Relaxed structures: CdZn3S3Se

In CdZn3S3Se, one Cd atom in 8 (next to 4 S) was replaced by Mg, Ga or Hg. All runs used one cell of 64 atoms, in which the atoms and the lattice relaxed.

CdZn3S3Se (P3m1), relaxed in r2SCAN+D3(BJ)-ATM (our DFT code):
{"group": "P3m1", "cell": {"a": 3.909, "c": 25.943}, "sites": [["Cd", "1a", 0, 0, 0.8796], ["Cd", "1b", "1/3", "2/3", 0.5079], ["S", "1a", 0, 0, 0.9769], ["S", "1b", "1/3", "2/3", 0.0943], ["S", "1b", "1/3", "2/3", 0.6048], ["S", "1b", "1/3", "2/3", 0.8396], ["S", "1c", "2/3", "1/3", 0.2122], ["S", "1c", "2/3", "1/3", 0.7227], ["Se", "1a", 0, 0, 0.4607], ["Se", "1b", "1/3", "2/3", 0.3339], ["Zn", "1a", 0, 0, 0.3672], ["Zn", "1b", "1/3", "2/3", 0.0047], ["Zn", "1b", "1/3", "2/3", 0.2399], ["Zn", "1b", "1/3", "2/3", 0.7503], ["Zn", "1c", "2/3", "1/3", 0.1224], ["Zn", "1c", "2/3", "1/3", 0.6329]]}

CdZn3S3Se (P3m1), relaxed in LDA (CP2K):
{"group": "P3m1", "cell": {"a": 3.865, "c": 25.673}, "sites": [["Cd", "1a", 0, 0, 0.1202], ["Cd", "1b", "1/3", "2/3", 0.4919], ["S", "1a", 0, 0, 0.0228], ["S", "1b", "1/3", "2/3", 0.1606], ["S", "1b", "1/3", "2/3", 0.3949], ["S", "1b", "1/3", "2/3", 0.9057], ["S", "1c", "2/3", "1/3", 0.2771], ["S", "1c", "2/3", "1/3", 0.788], ["Se", "1a", 0, 0, 0.5393], ["Se", "1b", "1/3", "2/3", 0.6664], ["Zn", "1a", 0, 0, 0.6328], ["Zn", "1b", "1/3", "2/3", 0.2498], ["Zn", "1b", "1/3", "2/3", 0.7605], ["Zn", "1b", "1/3", "2/3", 0.9953], ["Zn", "1c", "2/3", "1/3", 0.367], ["Zn", "1c", "2/3", "1/3", 0.8779]]}

Mg substituting for Cd (next to 4 S) in CdZn3S3Se (P3m1), 1 in 8, relaxed in r2SCAN (our DFT code):
{"group": "P3m1", "cell": {"a": 7.843, "c": 25.984}, "sites": [["Cd", "1a", 0, 0, 0.5081], ["Cd", "3d", 0.3345, 0.1672, 0.8791], ["Cd", "3d", 0.5001, 0.0003, 0.5082], ["Mg", "1b", "1/3", "2/3", 0.8783], ["S", "1a", 0, 0, 0.094], ["S", "1a", 0, 0, 0.6052], ["S", "1a", 0, 0, 0.8397], ["S", "1b", "1/3", "2/3", 0.9734], ["S", "1c", "2/3", "1/3", 0.2115], ["S", "1c", "2/3", "1/3", 0.7243], ["S", "3d", 0.0007, 0.5004, 0.0935], ["S", "3d", 0.0095, 0.5048, 0.8412], ["S", "3d", 0.1667, 0.3334, 0.2119], ["S", "3d", 0.1668, 0.3336, 0.7233], ["S", "3d", 0.3333, 0.1666, 0.9765], ["S", "3d", 0.5002, 0.0005, 0.6053], ["Se", "1a", 0, 0, 0.3339], ["Se", "1b", "1/3", "2/3", 0.4611], ["Se", "3d", 0.3333, 0.1667, 0.4609], ["Se", "3d", 0.5, 0, 0.3338], ["Zn", "1a", 0, 0, 0.0043], ["Zn", "1a", 0, 0, 0.2396], ["Zn", "1a", 0, 0, 0.7505], ["Zn", "1b", "1/3", "2/3", 0.3673], ["Zn", "1c", "2/3", "1/3", 0.1214], ["Zn", "1c", "2/3", "1/3", 0.6341], ["Zn", "3d", 0.0009, 0.5004, 0.7516], ["Zn", "3d", 0.002, 0.501, 0.0037], ["Zn", "3d", 0.1667, 0.3335, 0.1219], ["Zn", "3d", 0.1668, 0.3336, 0.6334], ["Zn", "3d", 0.3334, 0.1667, 0.3673], ["Zn", "3d", 0.5001, 0.0002, 0.2396]]}

Mg substituting for Cd (next to 4 S) in CdZn3S3Se (P3m1), 1 in 8, relaxed in PBEsol (our DFT code):
{"group": "P3m1", "cell": {"a": 7.79, "c": 25.812}, "sites": [["Cd", "1a", 0, 0, 0.5084], ["Cd", "3d", 0.3347, 0.1673, 0.8791], ["Cd", "3d", 0.5001, 0.0002, 0.5085], ["Mg", "1b", "1/3", "2/3", 0.8787], ["S", "1a", 0, 0, 0.0938], ["S", "1a", 0, 0, 0.6052], ["S", "1a", 0, 0, 0.8399], ["S", "1b", "1/3", "2/3", 0.9741], ["S", "1c", "2/3", "1/3", 0.2116], ["S", "1c", "2/3", "1/3", 0.7241], ["S", "3d", 0.0005, 0.5002, 0.0935], ["S", "3d", 0.0085, 0.5042, 0.8411], ["S", "3d", 0.1667, 0.3334, 0.2119], ["S", "3d", 0.1668, 0.3336, 0.7233], ["S", "3d", 0.3334, 0.1667, 0.9763], ["S", "3d", 0.5002, 0.0004, 0.6052], ["Se", "1a", 0, 0, 0.3339], ["Se", "1b", "1/3", "2/3", 0.4614], ["Se", "3d", 0, 0.5, 0.3338], ["Se", "3d", 0.3333, 0.1667, 0.4612], ["Zn", "1a", 0, 0, 0.0039], ["Zn", "1a", 0, 0, 0.2395], ["Zn", "1a", 0, 0, 0.7505], ["Zn", "1b", "1/3", "2/3", 0.3675], ["Zn", "1c", "2/3", "1/3", 0.1214], ["Zn", "1c", "2/3", "1/3", 0.6338], ["Zn", "3d", 0.0006, 0.5003, 0.7514], ["Zn", "3d", 0.0015, 0.5007, 0.0036], ["Zn", "3d", 0.1667, 0.3334, 0.1217], ["Zn", "3d", 0.1668, 0.3335, 0.6332], ["Zn", "3d", 0.3334, 0.1667, 0.3675], ["Zn", "3d", 0.5001, 0.0001, 0.2394]]}

Mg substituting for Cd (next to 4 S) in CdZn3S3Se (P3m1), 1 in 8, relaxed in r2SCAN+D3(BJ)-ATM (our DFT code):
{"group": "P3m1", "cell": {"a": 7.809, "c": 25.897}, "sites": [["Cd", "1a", 0, 0, 0.5082], ["Cd", "3d", 0.3345, 0.1673, 0.8793], ["Cd", "3d", 0.5001, 0.0003, 0.5083], ["Mg", "1b", "1/3", "2/3", 0.8784], ["S", "1a", 0, 0, 0.094], ["S", "1a", 0, 0, 0.6052], ["S", "1a", 0, 0, 0.8396], ["S", "1b", "1/3", "2/3", 0.9734], ["S", "1c", "2/3", "1/3", 0.2115], ["S", "1c", "2/3", "1/3", 0.7243], ["S", "3d", 0.0008, 0.5004, 0.0935], ["S", "3d", 0.0097, 0.5048, 0.8412], ["S", "3d", 0.1667, 0.3334, 0.2119], ["S", "3d", 0.1668, 0.3336, 0.7233], ["S", "3d", 0.3333, 0.1666, 0.9766], ["S", "3d", 0.5003, 0.0005, 0.6053], ["Se", "1a", 0, 0, 0.3338], ["Se", "1b", "1/3", "2/3", 0.461], ["Se", "3d", 0.3333, 0.1667, 0.4608], ["Se", "3d", 0.5, 0, 0.3337], ["Zn", "1a", 0, 0, 0.0043], ["Zn", "1a", 0, 0, 0.2396], ["Zn", "1a", 0, 0, 0.7504], ["Zn", "1b", "1/3", "2/3", 0.3673], ["Zn", "1c", "2/3", "1/3", 0.1214], ["Zn", "1c", "2/3", "1/3", 0.6341], ["Zn", "3d", 0.0009, 0.5004, 0.7515], ["Zn", "3d", 0.0021, 0.501, 0.0037], ["Zn", "3d", 0.1667, 0.3334, 0.1219], ["Zn", "3d", 0.1668, 0.3336, 0.6334], ["Zn", "3d", 0.3334, 0.1667, 0.3672], ["Zn", "3d", 0.5001, 0.0002, 0.2395]]}

Ga substituting for Cd (next to 4 S) in CdZn3S3Se (P3m1), 1 in 8, spin-polarized, relaxed in r2SCAN (our DFT code):
{"group": "P3m1", "cell": {"a": 7.837, "c": 26.076}, "sites": [["Cd", "1a", 0, 0, 0.5078], ["Cd", "3d", 0.3331, 0.1666, 0.8799], ["Cd", "3d", 0.5001, 0.0002, 0.5079], ["Ga", "1b", "1/3", "2/3", 0.8776], ["S", "1a", 0, 0, 0.0941], ["S", "1a", 0, 0, 0.6047], ["S", "1a", 0, 0, 0.8393], ["S", "1b", "1/3", "2/3", 0.976], ["S", "1c", "2/3", "1/3", 0.2123], ["S", "1c", "2/3", "1/3", 0.7235], ["S", "3d", 0.012, 0.506, 0.8403], ["S", "3d", 0.1666, 0.3333, 0.7227], ["S", "3d", 0.1667, 0.3333, 0.2121], ["S", "3d", 0.3339, 0.1669, 0.9767], ["S", "3d", 0.5001, 0.0002, 0.0943], ["S", "3d", 0.5001, 0.0002, 0.6048], ["Se", "1a", 0, 0, 0.3339], ["Se", "1b", "1/3", "2/3", 0.4609], ["Se", "3d", 0.0001, 0.5001, 0.3339], ["Se", "3d", 0.3334, 0.1667, 0.4607], ["Zn", "1a", 0, 0, 0.0047], ["Zn", "1a", 0, 0, 0.24], ["Zn", "1a", 0, 0, 0.75], ["Zn", "1b", "1/3", "2/3", 0.3674], ["Zn", "1c", "2/3", "1/3", 0.1226], ["Zn", "1c", "2/3", "1/3", 0.633], ["Zn", "3d", 0.0001, 0.5, 0.24], ["Zn", "3d", 0.0009, 0.5005, 0.75], ["Zn", "3d", 0.0017, 0.5008, 0.0049], ["Zn", "3d", 0.1667, 0.3333, 0.6327], ["Zn", "3d", 0.1667, 0.3334, 0.1225], ["Zn", "3d", 0.3334, 0.1667, 0.3673]]}

Ga substituting for Cd (next to 4 S) in CdZn3S3Se (P3m1), 1 in 8, spin-polarized, relaxed in PBEsol (our DFT code):
{"group": "P3m1", "cell": {"a": 7.789, "c": 25.869}, "sites": [["Cd", "1a", 0, 0, 0.5083], ["Cd", "3d", 0.3327, 0.1664, 0.8799], ["Cd", "3d", 0.5001, 0.0002, 0.5083], ["Ga", "1b", "1/3", "2/3", 0.8779], ["S", "1a", 0, 0, 0.094], ["S", "1a", 0, 0, 0.605], ["S", "1a", 0, 0, 0.8395], ["S", "1b", "1/3", "2/3", 0.9744], ["S", "1c", "2/3", "1/3", 0.212], ["S", "1c", "2/3", "1/3", 0.7238], ["S", "3d", 0.0003, 0.5001, 0.0938], ["S", "3d", 0.0115, 0.5057, 0.8409], ["S", "3d", 0.1667, 0.3334, 0.212], ["S", "3d", 0.1667, 0.3334, 0.723], ["S", "3d", 0.3335, 0.1668, 0.9765], ["S", "3d", 0.5001, 0.0002, 0.605], ["Se", "1a", 0, 0, 0.3339], ["Se", "1b", "1/3", "2/3", 0.4612], ["Se", "3d", 0, 0.5, 0.3339], ["Se", "3d", 0.3333, 0.1667, 0.4611], ["Zn", "1a", 0, 0, 0.0045], ["Zn", "1a", 0, 0, 0.2397], ["Zn", "1a", 0, 0, 0.75], ["Zn", "1b", "1/3", "2/3", 0.3675], ["Zn", "1c", "2/3", "1/3", 0.1221], ["Zn", "1c", "2/3", "1/3", 0.6331], ["Zn", "3d", 0.001, 0.5005, 0.0043], ["Zn", "3d", 0.001, 0.5005, 0.7503], ["Zn", "3d", 0.1667, 0.3335, 0.6327], ["Zn", "3d", 0.1667, 0.3335, 0.1222], ["Zn", "3d", 0.3333, 0.1667, 0.3675], ["Zn", "3d", 0.5, 0, 0.2397]]}

Ga substituting for Cd (next to 4 S) in CdZn3S3Se (P3m1), 1 in 8, spin-polarized, relaxed in r2SCAN+D3(BJ)-ATM (our DFT code):
{"group": "P3m1", "cell": {"a": 7.8, "c": 26.009}, "sites": [["Cd", "1a", 0, 0, 0.5078], ["Cd", "3d", 0.3341, 0.1671, 0.8799], ["Cd", "3d", 0.5001, 0.0001, 0.508], ["Ga", "1b", "1/3", "2/3", 0.878], ["S", "1a", 0, 0, 0.0941], ["S", "1a", 0, 0, 0.6045], ["S", "1a", 0, 0, 0.8393], ["S", "1b", "1/3", "2/3", 0.9777], ["S", "1c", "2/3", "1/3", 0.2126], ["S", "1c", "2/3", "1/3", 0.723], ["S", "3d", 0.0123, 0.5062, 0.8397], ["S", "3d", 0.1665, 0.333, 0.7224], ["S", "3d", 0.1666, 0.3332, 0.2122], ["S", "3d", 0.3342, 0.1671, 0.9767], ["S", "3d", 0.5001, 0.0002, 0.6047], ["S", "3d", 0.5004, 0.0008, 0.0947], ["Se", "1a", 0, 0, 0.3338], ["Se", "1b", "1/3", "2/3", 0.4607], ["Se", "3d", 0.0002, 0.5001, 0.3339], ["Se", "3d", 0.3335, 0.1667, 0.4605], ["Zn", "1a", 0, 0, 0.0047], ["Zn", "1a", 0, 0, 0.24], ["Zn", "1a", 0, 0, 0.7501], ["Zn", "1b", "1/3", "2/3", 0.3674], ["Zn", "1c", "2/3", "1/3", 0.1231], ["Zn", "1c", "2/3", "1/3", 0.633], ["Zn", "3d", 0.0002, 0.5001, 0.24], ["Zn", "3d", 0.0007, 0.5004, 0.7497], ["Zn", "3d", 0.0015, 0.5008, 0.0054], ["Zn", "3d", 0.1666, 0.3332, 0.6326], ["Zn", "3d", 0.1667, 0.3334, 0.1225], ["Zn", "3d", 0.3334, 0.1667, 0.3672]]}

Hg substituting for Cd (next to 4 S) in CdZn3S3Se (P3m1), 1 in 8, relaxed in r2SCAN (our DFT code):
{"group": "P3m1", "cell": {"a": 7.851, "c": 26.044}, "sites": [["Cd", "1a", 0, 0, 0.5077], ["Cd", "3d", 0.3332, 0.1666, 0.8793], ["Cd", "3d", 0.5, 0, 0.5077], ["Hg", "1b", "1/3", "2/3", 0.8816], ["S", "1a", 0, 0, 0.0943], ["S", "1a", 0, 0, 0.6045], ["S", "1a", 0, 0, 0.8395], ["S", "1b", "1/3", "2/3", 0.9783], ["S", "1c", "2/3", "1/3", 0.2124], ["S", "1c", "2/3", "1/3", 0.7226], ["S", "3d", 0.1666, 0.3332, 0.7225], ["S", "3d", 0.1667, 0.3333, 0.2122], ["S", "3d", 0.3333, 0.1667, 0.9767], ["S", "3d", 0.5, 0, 0.6046], ["S", "3d", 0.5001, 0.0003, 0.0945], ["S", "3d", 0.5005, 0.0011, 0.8392], ["Se", "1a", 0, 0, 0.334], ["Se", "1b", "1/3", "2/3", 0.4608], ["Se", "3d", 0.0001, 0.5, 0.334], ["Se", "3d", 0.3334, 0.1667, 0.4607], ["Zn", "1a", 0, 0, 0.0047], ["Zn", "1a", 0, 0, 0.24], ["Zn", "1a", 0, 0, 0.7503], ["Zn", "1b", "1/3", "2/3", 0.3673], ["Zn", "1c", "2/3", "1/3", 0.1227], ["Zn", "1c", "2/3", "1/3", 0.6328], ["Zn", "3d", 0.0001, 0.5001, 0.24], ["Zn", "3d", 0.0004, 0.5002, 0.7501], ["Zn", "3d", 0.1666, 0.3332, 0.1225], ["Zn", "3d", 0.1666, 0.3333, 0.6328], ["Zn", "3d", 0.3333, 0.1667, 0.3673], ["Zn", "3d", 0.5009, 0.0017, 0.0049]]}

Hg substituting for Cd (next to 4 S) in CdZn3S3Se (P3m1), 1 in 8, relaxed in PBEsol (our DFT code):
{"group": "P3m1", "cell": {"a": 7.799, "c": 25.855}, "sites": [["Cd", "1a", 0, 0, 0.5081], ["Cd", "3d", 0.3332, 0.1666, 0.8793], ["Cd", "3d", 0.5, 0, 0.5081], ["Hg", "1b", "1/3", "2/3", 0.8811], ["S", "1a", 0, 0, 0.0941], ["S", "1a", 0, 0, 0.6047], ["S", "1a", 0, 0, 0.8398], ["S", "1b", "1/3", "2/3", 0.9779], ["S", "1c", "2/3", "1/3", 0.2123], ["S", "1c", "2/3", "1/3", 0.7227], ["S", "3d", 0, 0.5, 0.6047], ["S", "3d", 0.1666, 0.3332, 0.7227], ["S", "3d", 0.1667, 0.3333, 0.2122], ["S", "3d", 0.3333, 0.1667, 0.9765], ["S", "3d", 0.5001, 0.0002, 0.0943], ["S", "3d", 0.5007, 0.0014, 0.8394], ["Se", "1a", 0, 0, 0.334], ["Se", "1b", "1/3", "2/3", 0.4611], ["Se", "3d", 0, 0.5, 0.334], ["Se", "3d", 0.3334, 0.1667, 0.4611], ["Zn", "1a", 0, 0, 0.0043], ["Zn", "1a", 0, 0, 0.2397], ["Zn", "1a", 0, 0, 0.7503], ["Zn", "1b", "1/3", "2/3", 0.3675], ["Zn", "1c", "2/3", "1/3", 0.1224], ["Zn", "1c", "2/3", "1/3", 0.6328], ["Zn", "3d", 0.0001, 0.5, 0.2398], ["Zn", "3d", 0.0003, 0.5001, 0.7501], ["Zn", "3d", 0.1666, 0.3332, 0.1222], ["Zn", "3d", 0.1666, 0.3333, 0.6328], ["Zn", "3d", 0.3333, 0.1667, 0.3675], ["Zn", "3d", 0.5007, 0.0014, 0.0045]]}

Hg substituting for Cd (next to 4 S) in CdZn3S3Se (P3m1), 1 in 8, relaxed in r2SCAN+D3(BJ)-ATM (our DFT code):
{"group": "P3m1", "cell": {"a": 7.817, "c": 25.958}, "sites": [["Cd", "1a", 0, 0, 0.5078], ["Cd", "3d", 0.3333, 0.1666, 0.8794], ["Cd", "3d", 0.5, 0.0001, 0.5079], ["Hg", "1b", "1/3", "2/3", 0.8818], ["S", "1a", 0, 0, 0.0943], ["S", "1a", 0, 0, 0.6045], ["S", "1a", 0, 0, 0.8395], ["S", "1b", "1/3", "2/3", 0.9784], ["S", "1c", "2/3", "1/3", 0.2124], ["S", "1c", "2/3", "1/3", 0.7226], ["S", "3d", 0.1666, 0.3332, 0.7225], ["S", "3d", 0.1667, 0.3333, 0.2122], ["S", "3d", 0.3333, 0.1667, 0.9767], ["S", "3d", 0.5, 0, 0.6046], ["S", "3d", 0.5001, 0.0003, 0.0945], ["S", "3d", 0.5005, 0.0009, 0.8391], ["Se", "1a", 0, 0, 0.3338], ["Se", "1b", "1/3", "2/3", 0.4607], ["Se", "3d", 0.0001, 0.5, 0.3339], ["Se", "3d", 0.3334, 0.1667, 0.4606], ["Zn", "1a", 0, 0, 0.0047], ["Zn", "1a", 0, 0, 0.2399], ["Zn", "1a", 0, 0, 0.7502], ["Zn", "1b", "1/3", "2/3", 0.3673], ["Zn", "1c", "2/3", "1/3", 0.1227], ["Zn", "1c", "2/3", "1/3", 0.6329], ["Zn", "3d", 0.0001, 0.5001, 0.2399], ["Zn", "3d", 0.0005, 0.5002, 0.75], ["Zn", "3d", 0.1666, 0.3332, 0.1225], ["Zn", "3d", 0.1666, 0.3333, 0.6328], ["Zn", "3d", 0.3333, 0.1667, 0.3672], ["Zn", "3d", 0.5009, 0.0018, 0.0049]]}

Hg substituting for Cd (next to 4 S) in CdZn3S3Se (P3m1), 1 in 8, relaxed in LDA (CP2K):
{"group": "P3m1", "cell": {"a": 7.73, "c": 25.682}, "sites": [["Cd", "1a", 0, 0, 0.5081], ["Cd", "3d", 0.3332, 0.1666, 0.8797], ["Cd", "3d", 0.5, 0.0001, 0.5081], ["Hg", "1b", "1/3", "2/3", 0.8816], ["S", "1a", 0, 0, 0.0943], ["S", "1a", 0, 0, 0.605], ["S", "1a", 0, 0, 0.8393], ["S", "1b", "1/3", "2/3", 0.9783], ["S", "1c", "2/3", "1/3", 0.2121], ["S", "1c", "2/3", "1/3", 0.7228], ["S", "3d", 0.1666, 0.3333, 0.7227], ["S", "3d", 0.1667, 0.3333, 0.212], ["S", "3d", 0.3333, 0.1666, 0.9771], ["S", "3d", 0.5, 0, 0.605], ["S", "3d", 0.5001, 0.0002, 0.0944], ["S", "3d", 0.5002, 0.0004, 0.8391], ["Se", "1a", 0, 0, 0.3336], ["Se", "1b", "1/3", "2/3", 0.4607], ["Se", "3d", 0.0001, 0.5, 0.3336], ["Se", "3d", 0.3334, 0.1667, 0.4607], ["Zn", "1a", 0, 0, 0.0047], ["Zn", "1a", 0, 0, 0.2395], ["Zn", "1a", 0, 0, 0.7501], ["Zn", "1b", "1/3", "2/3", 0.3672], ["Zn", "1c", "2/3", "1/3", 0.1223], ["Zn", "1c", "2/3", "1/3", 0.633], ["Zn", "3d", 0.0001, 0.5, 0.2395], ["Zn", "3d", 0.0004, 0.5002, 0.75], ["Zn", "3d", 0.1666, 0.3332, 0.1221], ["Zn", "3d", 0.1667, 0.3333, 0.6329], ["Zn", "3d", 0.3333, 0.1667, 0.3672], ["Zn", "3d", 0.5006, 0.0013, 0.0048]]}
